Tetragonal Au2AgZn from first principles

The starting structure is a calculated one from the Alexandria database (agm003166488).

r2SCAN: meta-GGA DFT (our DFT code), gave the structure
PBEsol: plane-wave DFT (our DFT code), relaxed for itself

Computing times, on virtual CPUs of a shared AMD EPYC server
Method | k-points | One run
r2SCAN (our DFT code) | 12×12×5 | 38 s on 1 CPU
r2SCAN (VASP) | 12×12×5 | not given
PBEsol (our DFT code) | 12×12×5 | 37 s on 1 CPU
r2SCAN+SOC (our DFT code) | 12×12×5 | 75 s on 1 CPU
HSE06 (our DFT code) | 10×10×4 | 94 s on 2 CPUs
HISS (our DFT code) | 10×10×4 | 90 s on 2 CPUs
One run is the wall time to compute the 4-atom cell from scratch, at fixed geometry with those k-points, plus any analysis of its bands, orbitals and charges, which differs between methods.

The plasma energy is the unscreened one, from the bands' slopes on the Fermi surface, which was sampled on a fine grid of its own, and not on the k-mesh. It is not the plasmon's energy, which is shifted by transitions between bands. Among metals that have been measured, Drude fits to optical data mostly come within 10% of such values for simple and noble metals. They are up to about 40% lower for transition metals and their compounds, and lower still for strongly correlated ones. The mean over directions is a root mean square. Spin-orbit coupling can matter with Au: in tests on metals with 5d elements, it lowered the plasma energy by 5% typically and 17% at most. The product ρλ of resistivity and mean free path follows from the Fermi surface alone, which was sampled on a fine grid of its own, and not on the k-mesh. It assumes one mean free path λ for all electrons, and gives neither ρ nor λ by itself. The smaller it is, the less resistivity a thin film's or wire's surfaces add. As a guide to real films it is rough: among metals that have been measured, fits to resistivity against thickness match it for some, and are larger for most, at times tenfold. The mean over directions is a harmonic one. Spin-orbit coupling can matter with Au: in tests on W and Pt, it raised ρλ by 10 to 25%.

Property | Method and value
Formation energy (eV/atom) | r2SCAN gives −0.093, PBEsol gives −0.097
Volume per atom (Å³) | r2SCAN gives 16.53, PBEsol gives 16.07
Drude plasma energy (mean over directions), in eV | r2SCAN gives 8.25, PBEsol gives 8.22
Resistivity times mean free path, ρλ (mean over directions), in 10⁻¹⁶ Ω m² | r2SCAN gives 9.47, PBEsol gives 9.07

It has no band gap in r2SCAN. It has none in HSE06 or HISS either. VdW-DF2 in the program VASP disagrees on the volume per atom, giving 19.37 Å³.

At 0 K, PBEsol finds almost no stiffness against one strain.

The crystal is tetragonal (P4mm). Its primitive cell in fractional coordinates:
a, b, c = 3.038, 3.038, 7.165 Å; α, β, γ = 90°, 90°, 90°
Zn 0.5 0.5 0.2357
Ag 0 0 0.0019
Au 0 0 0.4572
Au 0.5 0.5 0.7342